NaKTaNbO6 (R3)

NaKTaNbO6 was built from NaLiNb2O6 (R3; itself made from LiNbO3 by substitution) by replacing 50% of the Nb by Ta in an ordered pattern, then replacing Li by K.

We optimised the atoms and lattice with plane-wave LDA in our DFT code, keeping the symmetry. We then ran the hybrid PBE0 (VASP) on the result. For comparison we relaxed it with r2SCAN+rVV10 (our DFT code).

Computing times, on virtual CPUs of a shared Intel Xeon (Granite Rapids) server
Method | k-points | One run
LDA (our DFT code) | 6×6×6 | 67 s on 1 CPU
r2SCAN+rVV10 (our DFT code) | 6×6×6 | 45 s on 1 CPU
PBE0 (VASP) | 3×3×3 | not given
One run is the wall time to compute the 10-atom cell from scratch, at fixed geometry with those k-points, plus any analysis of its bands, orbitals and charges, which differs between methods.

{"space_group": "R3 (No. 146, hexagonal axes)", "abc_angstrom": [5.54, 5.54, 13.643], "angles": [90, 90, 120], "sites": [["K", "3a", 0, 0, 0.7539], ["O", "9b", 0.0012, 0.5425, 0.2588], ["O", "9b", 0.1433, 0.3298, 0.0931], ["Na", "3a", 0, 0, 0.2433], ["Ta", "3a", 0, 0, 0.0014], ["Nb", "3a", 0, 0, 0.502]]}

Na has 6 O at 2.55 to 2.59 Å; Ta has 6 O at 1.92 to 2.02 Å; Nb has 6 O at 1.92 to 2.03 Å.

Property | Method and value
Band gap (eV) | LDA gives 2.27, PBE0 gives 4.40, r2SCAN+rVV10 gives 2.74
Formation energy (eV/atom) | LDA gives −2.900, r2SCAN+rVV10 gives −2.863
Volume per atom (Å³) | LDA gives 12.09, r2SCAN+rVV10 gives 12.43
Bulk modulus (GPa) | LDA gives 139
Harmonic-mean electron mass (m_e) | LDA gives 0.548, r2SCAN+rVV10 gives 0.597
Shear modulus (GPa) | LDA gives 72
Debye temperature from elasticity (K) | LDA gives 503
Highest TO phonon at Γ (cm⁻¹) | LDA gives 943

In LDA the gap is direct; the valence edge is mainly O p; the conduction edge is mainly Nb d and Ta d.

At 0 K, LDA finds no imaginary vibration at the zone centre. The machine-learned potential SevenNet-l3i5 relaxes the crystal into a higher symmetry, or very nearly so.